Trigonal HfTiPtSe6 from first principles

The starting structure is that of HfSe2 (P-3m1), with 1/3 of the Hf replaced by Ti and 1/3 of the Hf replaced by Pt in one ordered arrangement.

GPAW relaxed the cell in PBE+D3(BJ), with GPAW's PBE PAW data sets, plane waves to 550 eV, Gaussian smearing of 0.1 eV, D3(BJ) dispersion.

Computing times, on virtual CPUs of a shared server
Method | k-points | One run
PBE+D3(BJ) (GPAW) | 11×11×2 | 92 s on 4 CPUs
r2SCAN+rVV10 (VASP) | 11×11×2 | not given
One run is the wall time to compute the 9-atom cell from scratch, at fixed geometry with those k-points, plus any analysis of its bands, orbitals and charges, which differs between methods.

The density of states is a broadened average over interpolated bands, and can be 20% or more from the value at the Fermi level itself.

The crystal is trigonal, P3m1 (No. 156), with a = 3.660 Å, c = 16.947 Å. Its sites are Ti 1a (0, 0, 0.9903); Se 1c (2/3, 1/3, 0.2423), 1b (1/3, 2/3, 0.0770), 1c (2/3, 1/3, 0.5934), 1b (1/3, 2/3, 0.4329), 1c (2/3, 1/3, 0.9022), 1b (1/3, 2/3, 0.7516); Hf 1a (0, 0, 0.3374); Pt 1a (0, 0, 0.6728).

Property | PBE+D3(BJ)
Formation energy (eV/atom) | −0.920
Volume per atom (Å³) | 21.84
Density of states at E_F (states/eV per atom) | 0.23

It has no band gap in PBE+D3(BJ), and the states at the Fermi level are mainly Ti d and Se p.